Relaxed structures: Sn2SeTe

Films of Sn2SeTe with (11-20) faces were cut to different thicknesses. Each has the bulk's composition, and bare surfaces. Indices refer to the conventional cell of the ordered crystal (R-3m). The in-plane lattice was held at the bulk's, and all atoms relaxed.

The (11-20) surface of Sn2SeTe (R-3m), 4.4 Å film, relaxed in PBE (VASP):
8
Lattice="7.6211 0.0001 0 -2.5518 7.1994 0 0 0 15.2054" pbc="T T F"
Te 3.811 0 6.536
Sn 1.185 1.834 6.663
Sn 3.884 5.365 6.663
Se -1.276 3.6 6.825
Se 0 0 8.381
Sn 5.16 1.766 8.542
Sn -0.09 5.434 8.542
Te 2.535 3.6 8.67

The (11-20) surface of Sn2SeTe (R-3m), 6.6 Å film, relaxed in PBE (VASP):
12
Lattice="7.6211 0.0001 0 -2.5518 7.1994 0 0 0 17.4109" pbc="T T F"
Te 3.811 0 6.509
Sn 1.131 1.751 6.644
Sn 3.938 5.449 6.644
Se -1.276 3.6 6.737
Se 0 0 8.705
Sn 5.126 1.832 8.705
Te 2.535 3.6 8.705
Sn -0.057 5.368 8.705
Se -1.276 3.6 10.674
Sn 1.131 1.751 10.767
Sn 3.938 5.449 10.767
Te 3.811 0 10.902

The (11-20) surface of Sn2SeTe (R-3m), 8.8 Å film, relaxed in PBE (VASP):
16
Lattice="7.6211 0.0001 0 -2.5518 7.1994 0 0 0 19.6163" pbc="T T F"
Te 3.811 0 6.38
Sn 1.138 1.781 6.599
Se -1.276 3.6 6.594
Sn 3.931 5.418 6.599
Se 0 0 8.435
Sn 5.154 1.791 8.381
Sn -0.085 5.409 8.381
Te 2.535 3.6 8.549
Te 3.811 0 11.068
Sn 1.191 1.809 11.235
Se -1.276 3.6 11.182
Sn 3.878 5.391 11.235
Se 0 0 13.022
Sn 5.207 1.819 13.018
Sn -0.138 5.381 13.018
Te 2.535 3.6 13.236
